Relaxed structures: CoNiCu

In CoNiCu, every Co atom was replaced by Al, Ru or Rh. Each began in the structure of CoNiCu, and the atoms and the lattice relaxed within its symmetry.

CoNiCu (P4mm), spin-polarized, relaxed in BEEF-vdW (VASP):
{"group": "P4mm", "cell": {"a": 2.493, "c": 11.056}, "sites": [["Co", "1b", 0.5, 0.5, 0.1752], ["Co", "1b", 0.5, 0.5, 0.8324], ["Cu", "1a", 0, 0, 0.0034], ["Cu", "1a", 0, 0, 0.6617], ["Ni", "1a", 0, 0, 0.3332], ["Ni", "1b", 0.5, 0.5, 0.4942]]}

CoNiCu (P4mm), spin-polarized, relaxed in HSE06 (our DFT code):
{"group": "P4mm", "cell": {"a": 2.533, "c": 11.073}, "sites": [["Co", "1b", 0.5, 0.5, 0.1789], ["Co", "1b", 0.5, 0.5, 0.8279], ["Cu", "1a", 0, 0, 0.0035], ["Cu", "1a", 0, 0, 0.6553], ["Ni", "1a", 0, 0, 0.343], ["Ni", "1b", 0.5, 0.5, 0.4914]]}

CoNiCu (P4mm), spin-polarized, relaxed in HISS (our DFT code):
{"group": "P4mm", "cell": {"a": 2.539, "c": 11.188}, "sites": [["Co", "1b", 0.5, 0.5, 0.1805], ["Co", "1b", 0.5, 0.5, 0.8273], ["Cu", "1a", 0, 0, 0.0038], ["Cu", "1a", 0, 0, 0.6541], ["Ni", "1a", 0, 0, 0.3432], ["Ni", "1b", 0.5, 0.5, 0.4911]]}

AlNiCu (P4mm), unstable to distortion according to a learned potential, relaxed in PBEsol (our DFT code):
{"group": "P4mm", "cell": {"a": 2.945, "c": 8.206}, "sites": [["Al", "1b", 0.5, 0.5, 0.1881], ["Al", "1b", 0.5, 0.5, 0.8199], ["Cu", "1a", 0, 0, 0.0016], ["Cu", "1a", 0, 0, 0.6536], ["Ni", "1a", 0, 0, 0.3362], ["Ni", "1b", 0.5, 0.5, 0.5007]]}

AlNiCu (P4mm), unstable to distortion according to a learned potential, relaxed in BEEF-vdW (VASP):
{"group": "P4mm", "cell": {"a": 2.992, "c": 8.369}, "sites": [["Al", "1b", 0.5, 0.5, 0.1884], ["Al", "1b", 0.5, 0.5, 0.8205], ["Cu", "1a", 0, 0, 0.002], ["Cu", "1a", 0, 0, 0.655], ["Ni", "1a", 0, 0, 0.3339], ["Ni", "1b", 0.5, 0.5, 0.5001]]}

AlNiCu (P4mm), unstable to distortion according to a learned potential, relaxed in HSE06 (our DFT code):
{"group": "P4mm", "cell": {"a": 2.977, "c": 8.208}, "sites": [["Al", "1b", 0.5, 0.5, 0.1932], ["Al", "1b", 0.5, 0.5, 0.8177], ["Cu", "1a", 0, 0, 0.0018], ["Cu", "1a", 0, 0, 0.6527], ["Ni", "1a", 0, 0, 0.3333], ["Ni", "1b", 0.5, 0.5, 0.5012]]}

AlNiCu (P4mm), unstable to distortion according to a learned potential, relaxed in HISS (our DFT code):
{"group": "P4mm", "cell": {"a": 2.967, "c": 8.183}, "sites": [["Al", "1b", 0.5, 0.5, 0.1946], ["Al", "1b", 0.5, 0.5, 0.8169], ["Cu", "1a", 0, 0, 0.0019], ["Cu", "1a", 0, 0, 0.6527], ["Ni", "1a", 0, 0, 0.3324], ["Ni", "1b", 0.5, 0.5, 0.5015]]}

RuNiCu (P4mm), spin-polarized, relaxed in PBEsol (our DFT code):
{"group": "P4mm", "cell": {"a": 2.538, "c": 10.998}, "sites": [["Cu", "1a", 0, 0, 0.0036], ["Cu", "1a", 0, 0, 0.6516], ["Ni", "1a", 0, 0, 0.342], ["Ni", "1b", 0.5, 0.5, 0.4941], ["Ru", "1b", 0.5, 0.5, 0.1821], ["Ru", "1b", 0.5, 0.5, 0.8267]]}

RuNiCu (P4mm), spin-polarized, relaxed in BEEF-vdW (VASP):
{"group": "P4mm", "cell": {"a": 2.578, "c": 11.323}, "sites": [["Cu", "1a", 0, 0, 0.0042], ["Cu", "1a", 0, 0, 0.6515], ["Ni", "1a", 0, 0, 0.3417], ["Ni", "1b", 0.5, 0.5, 0.493], ["Ru", "1b", 0.5, 0.5, 0.1825], ["Ru", "1b", 0.5, 0.5, 0.8271]]}

RuNiCu (P4mm), spin-polarized, relaxed in HSE06 (our DFT code) (doubtful):
{"group": "P4mm", "cell": {"a": 2.673, "c": 10.584}, "sites": [["Cu", "1a", 0, 0, 0.0031], ["Cu", "1a", 0, 0, 0.6499], ["Ni", "1a", 0, 0, 0.348], ["Ni", "1b", 0.5, 0.5, 0.4931], ["Ru", "1b", 0.5, 0.5, 0.1788], ["Ru", "1b", 0.5, 0.5, 0.8271]]}

RuNiCu (P4mm), spin-polarized, relaxed in HISS (our DFT code) (doubtful):
{"group": "P4mm", "cell": {"a": 2.694, "c": 10.715}, "sites": [["Cu", "1a", 0, 0, 0.0023], ["Cu", "1a", 0, 0, 0.6536], ["Ni", "1a", 0, 0, 0.3425], ["Ni", "1b", 0.5, 0.5, 0.4982], ["Ru", "1b", 0.5, 0.5, 0.1743], ["Ru", "1b", 0.5, 0.5, 0.829]]}

RhNiCu (P4mm), spin-polarized, relaxed in PBEsol (our DFT code):
{"group": "P4mm", "cell": {"a": 2.59, "c": 10.644}, "sites": [["Cu", "1a", 0, 0, 0.0021], ["Cu", "1a", 0, 0, 0.6524], ["Ni", "1a", 0, 0, 0.3446], ["Ni", "1b", 0.5, 0.5, 0.4949], ["Rh", "1b", 0.5, 0.5, 0.1792], ["Rh", "1b", 0.5, 0.5, 0.8268]]}

RhNiCu (P4mm), spin-polarized, relaxed in BEEF-vdW (VASP):
{"group": "P4mm", "cell": {"a": 2.646, "c": 10.913}, "sites": [["Cu", "1a", 0, 0, 0.0026], ["Cu", "1a", 0, 0, 0.6519], ["Ni", "1a", 0, 0, 0.3445], ["Ni", "1b", 0.5, 0.5, 0.494], ["Rh", "1b", 0.5, 0.5, 0.1802], ["Rh", "1b", 0.5, 0.5, 0.8268]]}

RhNiCu (P4mm), spin-polarized, relaxed in HSE06 (our DFT code) (doubtful):
{"group": "P4mm", "cell": {"a": 2.671, "c": 10.575}, "sites": [["Cu", "1a", 0, 0, 0.0029], ["Cu", "1a", 0, 0, 0.6522], ["Ni", "1a", 0, 0, 0.3445], ["Ni", "1b", 0.5, 0.5, 0.4926], ["Rh", "1b", 0.5, 0.5, 0.181], ["Rh", "1b", 0.5, 0.5, 0.8268]]}

RhNiCu (P4mm), spin-polarized, relaxed in HISS (our DFT code) (doubtful):
{"group": "P4mm", "cell": {"a": 2.678, "c": 10.67}, "sites": [["Cu", "1a", 0, 0, 0.0032], ["Cu", "1a", 0, 0, 0.6524], ["Ni", "1a", 0, 0, 0.343], ["Ni", "1b", 0.5, 0.5, 0.4938], ["Rh", "1b", 0.5, 0.5, 0.1803], ["Rh", "1b", 0.5, 0.5, 0.8273]]}

RuNiCu (P4mm), held on the lattice of CoNiCu, relaxed in r2SCAN (our DFT code):
{"group": "P4mm", "cell": {"a": 2.451, "c": 10.931}, "sites": [["Cu", "1a", 0, 0, 0.0035], ["Cu", "1a", 0, 0, 0.6502], ["Ni", "1a", 0, 0, 0.3438], ["Ni", "1b", 0.5, 0.5, 0.4946], ["Ru", "1b", 0.5, 0.5, 0.1817], ["Ru", "1b", 0.5, 0.5, 0.8261]]}

RuNiCu (P4mm), held on the lattice of CoNiCu, relaxed in PBEsol (our DFT code):
{"group": "P4mm", "cell": {"a": 2.445, "c": 10.746}, "sites": [["Cu", "1a", 0, 0, 0.0031], ["Cu", "1a", 0, 0, 0.6509], ["Ni", "1a", 0, 0, 0.3437], ["Ni", "1b", 0.5, 0.5, 0.4953], ["Ru", "1b", 0.5, 0.5, 0.1809], ["Ru", "1b", 0.5, 0.5, 0.8262]]}

RuNiCu (P4mm), held on the lattice of CoNiCu, relaxed in BEEF-vdW (VASP):
{"group": "P4mm", "cell": {"a": 2.493, "c": 11.056}, "sites": [["Cu", "1a", 0, 0, 0.0036], ["Cu", "1a", 0, 0, 0.6508], ["Ni", "1a", 0, 0, 0.3432], ["Ni", "1b", 0.5, 0.5, 0.4945], ["Ru", "1b", 0.5, 0.5, 0.1814], ["Ru", "1b", 0.5, 0.5, 0.8265]]}

RuNiCu (P4mm), held on the lattice of CoNiCu, relaxed in HSE06 (our DFT code):
{"group": "P4mm", "cell": {"a": 2.534, "c": 11.066}, "sites": [["Cu", "1a", 0, 0, 0.0054], ["Cu", "1a", 0, 0, 0.6505], ["Ni", "1a", 0, 0, 0.3407], ["Ni", "1b", 0.5, 0.5, 0.4917], ["Ru", "1b", 0.5, 0.5, 0.1847], ["Ru", "1b", 0.5, 0.5, 0.8271]]}

RuNiCu (P4mm), held on the lattice of CoNiCu, relaxed in HISS (our DFT code):
{"group": "P4mm", "cell": {"a": 2.539, "c": 11.189}, "sites": [["Cu", "1a", 0, 0, 0.0062], ["Cu", "1a", 0, 0, 0.6499], ["Ni", "1a", 0, 0, 0.3401], ["Ni", "1b", 0.5, 0.5, 0.4904], ["Ru", "1b", 0.5, 0.5, 0.1863], ["Ru", "1b", 0.5, 0.5, 0.827]]}
